Relaxed structures: CsAlS2

In CsAlS2, a fraction x of the S atoms was replaced by Se. Every composition used one cell of 8 atoms with 4 of these sites, and the atoms and the lattice relaxed.

CsAlS2 (Ama2), relaxed in rev-vdW-DF2 (CP2K):
{"group": "Ama2", "cell": {"a": 5.879, "b": 12.643, "c": 7.407}, "sites": [["Al", "4a", 0, 0, 0.3735], ["Cs", "4b", 0.25, 0.1849, 0.9849], ["S", "4b", 0.25, 0.1036, 0.5252], ["S", "4b", 0.25, 0.409, 0.6991]]}

Cs2Al2SeS3 (Pm), relaxed in PBEsol (our DFT code):
{"group": "Pm", "cell": {"a": 7.223, "b": 5.87, "c": 7.317, "beta": 118.28}, "sites": [["Al", "2c", 0.6282, 0.253, 0.6338], ["Cs", "1a", 0.1907, 0, 0.8105], ["Cs", "1b", 0.838, 0.5, 0.2014], ["S", "1a", 0.7108, 0, 0.8942], ["S", "1b", 0.3723, 0.5, 0.5944], ["S", "1b", 0.8954, 0.5, 0.7108], ["Se", "1a", 0.5708, 0, 0.3555]]}

Cs2Al2SeS3 (Pm), relaxed in rev-vdW-DF2 (CP2K):
{"group": "Pm", "cell": {"a": 7.296, "b": 5.934, "c": 7.418, "beta": 118.54}, "sites": [["Al", "2c", 0.6268, 0.2534, 0.6339], ["Cs", "1a", 0.1925, 0, 0.8062], ["Cs", "1b", 0.8446, 0.5, 0.2027], ["S", "1a", 0.7166, 0, 0.8916], ["S", "1b", 0.3764, 0.5, 0.6044], ["S", "1b", 0.8906, 0.5, 0.7066], ["Se", "1a", 0.56, 0, 0.3552]]}

CsAlSeS (Ama2), relaxed in PBEsol (our DFT code):
{"group": "Ama2", "cell": {"a": 5.922, "b": 12.518, "c": 7.557}, "sites": [["Al", "4a", 0, 0, 0.3657], ["Cs", "4b", 0.25, 0.1876, 0.9936], ["S", "4b", 0.25, 0.4094, 0.6968], ["Se", "4b", 0.25, 0.1146, 0.5267]]}

CsAlSeS (Ama2), relaxed in rev-vdW-DF2 (CP2K):
{"group": "Ama2", "cell": {"a": 5.994, "b": 12.692, "c": 7.648}, "sites": [["Al", "4a", 0, 0, 0.3666], ["Cs", "4b", 0.25, 0.1869, 0.9917], ["S", "4b", 0.25, 0.4118, 0.6988], ["Se", "4b", 0.25, 0.1141, 0.5257]]}

Cs2Al2Se3S (Pm), relaxed in rev-vdW-DF2 (CP2K):
{"group": "Pm", "cell": {"a": 7.473, "b": 6.094, "c": 7.523, "beta": 118.96}, "sites": [["Al", "2c", 0.6328, 0.2534, 0.6304], ["Cs", "1a", 0.1925, 0, 0.813], ["Cs", "1b", 0.8183, 0.5, 0.1987], ["S", "1b", 0.8867, 0.5, 0.7031], ["Se", "1a", 0.5794, 0, 0.3625], ["Se", "1a", 0.7305, 0, 0.9092], ["Se", "1b", 0.3615, 0.5, 0.5871]]}

CsAlSe2 (Ama2), relaxed in rev-vdW-DF2 (CP2K):
{"group": "Ama2", "cell": {"a": 6.196, "b": 13.074, "c": 7.625}, "sites": [["Al", "4a", 0, 0, 0.3708], ["Cs", "4b", 0.25, 0.189, 0.9954], ["Se", "4b", 0.25, 0.1077, 0.529], ["Se", "4b", 0.25, 0.4065, 0.6876]]}
